Relaxed structures: NbAs2

Films of NbAs2 with (100) faces were cut to different thicknesses. Each has the bulk's composition, and bare surfaces. The in-plane lattice was held at the bulk's, and all atoms relaxed.

The (100) surface of NbAs2 (C2/m), 4.1 Å film, relaxed in PBE (GPAW):
6
Lattice="7.8604 0 0 0 3.4091 0 0 0 15.5458" pbc="T T F"
As 0.851 1.705 6.116
As 4.641 0 6.881
Nb 7.486 0 7.684
Nb 2.691 1.705 7.862
As 5.536 1.705 8.664
As 1.465 0 9.43

The (100) surface of NbAs2 (C2/m), 8.2 Å film, relaxed in PBE (GPAW):
12
Lattice="7.8604 0 0 0 3.4091 0 0 0 19.6565" pbc="T T F"
As 1.149 1.705 6.589
As 4.424 0 6.886
Nb 7.13 0 7.072
Nb 3.118 1.705 8.518
As 5.787 1.705 8.567
As 1.056 0 9.049
As 3.578 0 10.608
Nb 1.515 1.705 11.139
As 6.706 1.705 11.089
Nb 5.363 0 12.585
As 0.209 0 12.77
As 3.484 1.705 13.067

The (100) surface of NbAs2 (C2/m), 12.3 Å film, relaxed in PBE (GPAW):
18
Lattice="7.8604 0 0 0 3.4091 0 0 0 23.7671" pbc="T T F"
As 1.137 1.705 6.543
As 4.418 0 6.848
Nb 7.123 0 7.093
Nb 3.136 1.705 8.515
As 5.797 1.705 8.608
As 1.078 0 9.022
As 3.612 0 10.591
As 6.688 1.705 11.022
Nb 1.523 1.705 11.118
Nb 5.427 0 12.649
As 0.261 0 12.745
As 3.338 1.705 13.176
As 5.872 1.705 14.745
As 1.153 0 15.159
Nb 3.814 0 15.252
Nb 7.687 1.705 16.674
As 2.531 1.705 16.92
As 5.813 0 17.224

The (100) surface of NbAs2 (C2/m), 16.4 Å film, relaxed in PBE (GPAW):
24
Lattice="7.8604 0 0 0 3.4091 0 0 0 27.8777" pbc="T T F"
As 1.127 1.705 6.54
As 4.404 0 6.832
Nb 7.112 0 7.103
Nb 3.132 1.705 8.51
As 5.791 1.705 8.622
As 1.07 0 9.029
As 3.61 0 10.59
As 6.682 1.705 11.005
Nb 1.521 1.705 11.118
Nb 5.449 0 12.654
As 0.275 0 12.762
As 3.355 1.705 13.15
As 5.911 1.705 14.728
As 1.131 0 15.116
Nb 3.818 0 15.224
Nb 7.746 1.705 16.759
As 2.585 1.705 16.873
As 5.656 0 17.287
As 0.336 0 18.848
As 3.475 1.705 19.256
Nb 6.134 1.705 19.367
Nb 2.155 0 20.774
As 4.862 0 21.045
As 0.279 1.705 21.338
